Computed properties of MgTiHgGa (Pmmm)

This crystal was derived from MgTiZnGa (Pmmm) by replacing Zn by Hg.

How was it computed?
VASP relaxed the cell in PBEsol, with PBE PAW potentials (Mg, Ti_sv, Ga_d, Hg), a 500 eV cutoff, Gaussian smearing of 0.1 eV. That geometry also served for the hybrid HSE06 (VASP). A copy was also relaxed with the machine-learned potential PET-OMat-S and r2SCAN (VASP).

Computing times, on virtual CPUs of a shared Intel Xeon server
Method | k-points | One run
PBEsol (VASP) | 10×10×9 | not given
r2SCAN (VASP) | 10×10×9 | not given
rMS-RPBEl (VASP) | 10×10×9 | not given
HSE06 (VASP) | 10×10×8 | not given
HSE12 (VASP) | 10×10×8 | not given
PET-OMat-S | n/a | under 1 s on 1 CPU
PBEsol+DMFT (w2dynamics) | 10×10×10 | 3.7 min on 8 CPUs
One run is the wall time to compute the 4-atom cell from scratch, at fixed geometry with those k-points, plus any analysis of its bands, orbitals and charges, which differs between methods. HSE06 (VASP) takes its exact exchange from every second k-point along each axis. HSE12 (VASP) takes its exact exchange from every second k-point along each axis. DMFT's k-points and times are for primitive cells, which can have fewer atoms, and one run covers its bands and all the iterations of its loop.

The Fermi velocity is from interpolated bands, which at times puts it 10 to 20% too low. HSE06 tends to make a metal's bands too wide and its moments too large, so a GGA is often nearer to measurement. The density of states is a broadened average over interpolated bands, and can be 20% or more from the value at the Fermi level itself.

Where are the atoms?
The crystal is orthorhombic (Pmmm). Its primitive cell in extended XYZ format, in Å:
4
Lattice="3.897 0 0 0 4.0863 0 0 0 4.3735" pbc="T T T"
Mg 0 0 0
Ti 0 2.043 2.187
Hg 1.948 2.043 0
Ga 1.948 0 2.187

What does the calculation predict?
Property | PBEsol | HSE06 | PET-OMat-S | r2SCAN
Formation energy (eV/atom) | −0.274 | n/a | −0.199 | −0.234
Volume per atom (Å³) | 17.41 | n/a | 18.15 | 17.70
Bulk modulus (GPa) | 93 | n/a | 81 | 92
Density of states at E_F (states/eV per atom) | 0.47 | 0.32 | n/a | 0.44
Shear modulus (GPa) | 50 | n/a | 42 | 50
Debye temperature from elasticity (K) | 316 | n/a | 292 | 317
Highest phonon at Γ (cm⁻¹) | 296 | n/a | 276 | n/a
Mean Fermi velocity (10⁵ m/s) | 4.3 | 6.0 | n/a | 4.5

It has no band gap in PBEsol, and the states at the Fermi level are mainly Ti d. It has none in HSE06 or HSE12 either. Dynamical mean-field theory (PBEsol+DMFT in w2dynamics; U = 3.7 eV and J = 0.57 eV on Ti d) describes the paramagnet at 600 K. Such results depend on U and J. The paramagnet is a Fermi liquid. It has a mass enhancement of 1.3 and no large unscreened d moment.

What is known of its stability?
At 0 K, PBEsol finds no imaginary vibration at the zone centre.